Relaxed structures: SrCeO3

Films of SrCeO3 with (11-20) faces were cut to different thicknesses. Each has the bulk's composition, and bare surfaces. Indices refer to the conventional cell of the ordered crystal (P3m1). The in-plane lattice was held at the bulk's, and all atoms relaxed.

SrCeO3 (P3m1), relaxed in PBEsol (VASP):
{"group": "P3m1", "cell": {"a": 3.819, "c": 5.952}, "sites": [["Ce", "1c", "2/3", "1/3", 0.2525], ["O", "1a", 0, 0, 0.3304], ["O", "1b", "1/3", "2/3", 0.0473], ["O", "1c", "2/3", "1/3", 0.6101], ["Sr", "1a", 0, 0, 0.7597]]}

The (11-20) surface of SrCeO3 (P3m1), 3.8 Å film, relaxed in PBEsol (VASP):
10
Lattice="5.9523 0 0 0 6.6151 0 0 0 14.9096" pbc="T T F"
O 3.901 3.33 6.32
Sr 1.472 3.29 6.483
O 2.357 5.582 6.523
O 5.722 1.017 6.906
Ce 4.405 5.523 6.851
O 5.722 4.325 8.003
Ce 4.405 2.216 8.059
O 2.357 2.274 8.386
Sr 1.472 6.598 8.426
O 3.901 0.023 8.59

The (11-20) surface of SrCeO3 (P3m1), 5.7 Å film, relaxed in PBEsol (VASP):
15
Lattice="5.9523 0 0 0 6.6151 0 0 0 16.8192" pbc="T T F"
O 2.354 5.532 6.268
Sr 1.628 3.269 6.437
O 4.082 3.423 6.494
Ce 4.399 5.552 6.633
O 5.555 0.909 6.859
Ce 4.504 2.172 8.41
O 2.269 2.292 8.41
O 5.692 4.591 8.41
O 3.705 6.525 8.41
Sr 1.365 6.583 8.41
O 5.555 0.909 9.961
Ce 4.399 5.552 10.186
O 4.082 3.423 10.325
Sr 1.628 3.269 10.382
O 2.354 5.532 10.551
